Relaxed structures: B2NP

Shear strain was applied to B2NP between [100] and [010]. The strain is the decrease of the right angle between them, in hundredths of a radian. Indices refer to the conventional cell of the ordered crystal (Pmn21). Only the atoms relaxed in the strained cells.

B2NP (Pmn21), relaxed in PBEsol (Quantum ESPRESSO):
{"group": "Pmn2_1", "cell": {"a": 2.864, "b": 5.063, "c": 4.717}, "sites": [["B", "2a", 0, 0.0643, 0.5254], ["B", "2a", 0, 0.3606, 0.9743], ["N", "2a", 0, 0.0623, 0.8814], ["P", "2a", 0, 0.4238, 0.3688]]}

B2NP (Pmn21), relaxed in LDA (VASP):
{"group": "Pmn2_1", "cell": {"a": 2.846, "b": 5.035, "c": 4.691}, "sites": [["B", "2a", 0, 0.0639, 0.5254], ["B", "2a", 0, 0.3603, 0.9743], ["N", "2a", 0, 0.0622, 0.8815], ["P", "2a", 0, 0.4238, 0.3689]]}

B2NP (Pmn21), +1.8% shear strain between [100] and [010], relaxed in PBEsol (Quantum ESPRESSO):
{"group": "P2_1", "cell": {"a": 2.864, "b": 4.717, "c": 5.063, "beta": 91.03}, "sites": [["B", "2a", 0.2463, 0.4743, 0.3606], ["B", "2a", 0.248, 0.0255, 0.0643], ["N", "2a", 0.2487, 0.3814, 0.0623], ["P", "2a", 0.2498, 0.8688, 0.4238]]}

B2NP (Pmn21), +1.8% shear strain between [100] and [010], relaxed in LDA (VASP):
{"group": "P2_1", "cell": {"a": 2.846, "b": 4.691, "c": 5.036, "beta": 91.03}, "sites": [["B", "2a", 0.2462, 0.4743, 0.3603], ["B", "2a", 0.2483, 0.0254, 0.0639], ["N", "2a", 0.2488, 0.3814, 0.0622], ["P", "2a", 0.2498, 0.8689, 0.4237]]}

B2NP (Pmn21), +1.8% shear strain between [100] and [010], relaxed in r2SCAN (VASP):
{"group": "P2_1", "cell": {"a": 2.881, "b": 4.744, "c": 5.064, "beta": 91.03}, "sites": [["B", "2a", 0.2463, 0.0246, 0.0655], ["B", "2a", 0.2467, 0.4757, 0.3641], ["N", "2a", 0.2476, 0.3814, 0.0644], ["P", "2a", 0.2495, 0.8683, 0.4235]]}

B2NP (Pmn21), +3.6% shear strain between [100] and [010], relaxed in PBEsol (Quantum ESPRESSO):
{"group": "P2_1", "cell": {"a": 2.865, "b": 4.717, "c": 5.064, "beta": 92.06}, "sites": [["B", "2a", 0.2428, 0.4742, 0.3605], ["B", "2a", 0.246, 0.0257, 0.0644], ["N", "2a", 0.2473, 0.3813, 0.0625], ["P", "2a", 0.2493, 0.8688, 0.4238]]}

B2NP (Pmn21), +3.6% shear strain between [100] and [010], relaxed in LDA (VASP):
{"group": "P2_1", "cell": {"a": 2.846, "b": 4.691, "c": 5.036, "beta": 92.06}, "sites": [["B", "2a", 0.2425, 0.4743, 0.3602], ["B", "2a", 0.2465, 0.0256, 0.064], ["N", "2a", 0.2475, 0.3813, 0.0624], ["P", "2a", 0.2495, 0.8688, 0.4237]]}

B2NP (Pmn21), +3.6% shear strain between [100] and [010], relaxed in r2SCAN (VASP):
{"group": "P2_1", "cell": {"a": 2.881, "b": 4.744, "c": 5.065, "beta": 92.06}, "sites": [["B", "2a", 0.2424, 0.0249, 0.0657], ["B", "2a", 0.2436, 0.4757, 0.3641], ["N", "2a", 0.2451, 0.3811, 0.0647], ["P", "2a", 0.2488, 0.8682, 0.4234]]}

B2NP (Pmn21), +5.4% shear strain between [100] and [010], relaxed in PBEsol (Quantum ESPRESSO):
{"group": "P2_1", "cell": {"a": 2.865, "b": 4.717, "c": 5.065, "beta": 93.09}, "sites": [["B", "2a", 0.2396, 0.4742, 0.3604], ["B", "2a", 0.2441, 0.026, 0.0645], ["N", "2a", 0.2458, 0.3811, 0.0629], ["P", "2a", 0.2484, 0.8687, 0.4233]]}

B2NP (Pmn21), +5.4% shear strain between [100] and [010], relaxed in LDA (VASP):
{"group": "P2_1", "cell": {"a": 2.847, "b": 4.691, "c": 5.037, "beta": 93.09}, "sites": [["B", "2a", 0.2394, 0.4743, 0.3601], ["B", "2a", 0.2449, 0.0259, 0.064], ["N", "2a", 0.2462, 0.3811, 0.0628], ["P", "2a", 0.2486, 0.8688, 0.4233]]}

B2NP (Pmn21), +5.4% shear strain between [100] and [010], relaxed in r2SCAN (VASP):
{"group": "P2_1", "cell": {"a": 2.882, "b": 4.744, "c": 5.066, "beta": 93.09}, "sites": [["B", "2a", 0.2381, 0.0254, 0.0662], ["B", "2a", 0.2405, 0.4757, 0.3641], ["N", "2a", 0.2423, 0.3808, 0.0652], ["P", "2a", 0.2481, 0.8681, 0.4233]]}
